Relaxed structures: Sc8ZrP6

In Sc8ZrP6 at 1.5 GPa, every Zr atom was replaced by Ti, Sn or Hf. Each began in the structure of Sc8ZrP6, and the atoms and the lattice relaxed at 1.5 GPa within its symmetry.

Sc8ZrP6 (R-3), at 1.5 GPa, relaxed in r2SCAN+D3(BJ)-ATM (our DFT code):
{"group": "R-3", "cell": {"a": 6.419, "c": 25.149}, "sites": [["P", "18f", 0.0001, 0.334, 0.0608], ["Sc", "6c", 0, 0, 0.3333], ["Sc", "18f", 0.0003, 0.334, 0.885], ["Zr", "3a", 0, 0, 0]]}

Sc8ZrP6 (R-3), at 1.5 GPa, relaxed in OFR2 (VASP):
{"group": "R-3", "cell": {"a": 6.401, "c": 25.233}, "sites": [["P", "18f", 0.0001, 0.6661, 0.0605], ["Sc", "6c", 0, 0, 0.3333], ["Sc", "18f", 0.0003, 0.6673, 0.2184], ["Zr", "3a", 0, 0, 0]]}

Sc8ZrP6 (R-3), at 1.5 GPa, relaxed in LDA (SIESTA):
{"group": "R-3", "cell": {"a": 6.366, "c": 24.045}, "sites": [["P", "18f", 0.0001, 0.6657, 0.0622], ["Sc", "6c", 0, 0, 0.3333], ["Sc", "18f", 0.0002, 0.6671, 0.2165], ["Zr", "3a", 0, 0, 0]]}

Sc8TiP6 (R-3), at 1.5 GPa, relaxed in r2SCAN (our DFT code):
{"group": "R-3", "cell": {"a": 6.391, "c": 25.163}, "sites": [["P", "18f", 0.0005, 0.3257, 0.0588], ["Sc", "6c", 0, 0, 0.3333], ["Sc", "18f", 0.001, 0.3391, 0.8862], ["Ti", "3a", 0, 0, 0]]}

Sc8TiP6 (R-3), at 1.5 GPa, relaxed in PBEsol (our DFT code):
{"group": "R-3", "cell": {"a": 6.34, "c": 24.541}, "sites": [["P", "18f", 0.0006, 0.3256, 0.0592], ["Sc", "6c", 0, 0, 0.3333], ["Sc", "18f", 0.0011, 0.3397, 0.8852], ["Ti", "3a", 0, 0, 0]]}

Sc8TiP6 (R-3), at 1.5 GPa, relaxed in HSE06 (our DFT code):
{"group": "R-3", "cell": {"a": 6.359, "c": 25.234}, "sites": [["P", "18f", 0.0005, 0.3253, 0.0583], ["Sc", "6c", 0, 0, 0.3333], ["Sc", "18f", 0.0011, 0.3395, 0.8868], ["Ti", "3a", 0, 0, 0]]}

Sc8SnP6 (R-3), at 1.5 GPa, relaxed in r2SCAN (our DFT code):
{"group": "R-3", "cell": {"a": 6.504, "c": 26.104}, "sites": [["P", "18f", 0.0006, 0.6586, 0.9376], ["Sc", "6c", 0, 0, 0.3333], ["Sc", "18f", 0.0012, 0.6732, 0.1149], ["Sn", "3a", 0, 0, 0]]}

Sc8SnP6 (R-3), at 1.5 GPa, relaxed in PBEsol (our DFT code):
{"group": "R-3", "cell": {"a": 6.457, "c": 25.359}, "sites": [["P", "18f", 0.0009, 0.6582, 0.9367], ["Sc", "6c", 0, 0, 0.3334], ["Sc", "18f", 0.0018, 0.6744, 0.1164], ["Sn", "3a", 0, 0, 0]]}

Sc8SnP6 (R-3), at 1.5 GPa, relaxed in HSE06 (our DFT code):
{"group": "R-3", "cell": {"a": 6.483, "c": 26.22}, "sites": [["P", "18f", 0.0007, 0.6576, 0.9379], ["Sc", "6c", 0, 0, 0.3334], ["Sc", "18f", 0.0015, 0.6743, 0.1144], ["Sn", "3a", 0, 0, 0]]}

Sc8HfP6 (R-3), at 1.5 GPa, relaxed in r2SCAN (our DFT code):
{"group": "R-3", "cell": {"a": 6.423, "c": 25.366}, "sites": [["Hf", "3a", 0, 0, 0], ["P", "18f", 0.0002, 0.6687, 0.06], ["Sc", "6c", 0, 0, 0.3333], ["Sc", "18f", 0.0005, 0.6648, 0.8857]]}

Sc8HfP6 (R-3), at 1.5 GPa, relaxed in PBEsol (our DFT code):
{"group": "R-3", "cell": {"a": 6.371, "c": 24.771}, "sites": [["Hf", "3a", 0, 0, 0], ["P", "18f", 0.0002, 0.3325, 0.0606], ["Sc", "6c", 0, 0, 0.3333], ["Sc", "18f", 0.0004, 0.3351, 0.8847]]}

Sc8HfP6 (R-3), at 1.5 GPa, relaxed in r2SCAN+D3(BJ)-ATM (our DFT code):
{"group": "R-3", "cell": {"a": 6.401, "c": 25.164}, "sites": [["Hf", "3a", 0, 0, 0], ["P", "18f", 0.0002, 0.3317, 0.0602], ["Sc", "6c", 0, 0, 0.3333], ["Sc", "18f", 0.0005, 0.3356, 0.8852]]}

Sc8HfP6 (R-3), at 1.5 GPa, relaxed in OFR2 (VASP):
{"group": "R-3", "cell": {"a": 6.383, "c": 25.238}, "sites": [["Hf", "3a", 0, 0, 0], ["P", "18f", 0.0002, 0.3317, 0.0599], ["Sc", "6c", 0, 0, 0.3333], ["Sc", "18f", 0.0005, 0.3356, 0.8853]]}

Sc8HfP6 (R-3), at 1.5 GPa, relaxed in HSE06 (our DFT code):
{"group": "R-3", "cell": {"a": 6.398, "c": 25.437}, "sites": [["Hf", "3a", 0, 0, 0], ["P", "18f", 0.0002, 0.6677, 0.0598], ["Sc", "6c", 0, 0, 0.3333], ["Sc", "18f", 0.0005, 0.6654, 0.8862]]}

Sc8HfP6 (R-3), at 1.5 GPa, relaxed in LDA (SIESTA):
{"group": "R-3", "cell": {"a": 6.338, "c": 24.167}, "sites": [["Hf", "3a", 0, 0, 0], ["P", "18f", 0.0002, 0.3323, 0.0614], ["Sc", "6c", 0, 0, 0.3333], ["Sc", "18f", 0.0005, 0.3353, 0.8835]]}
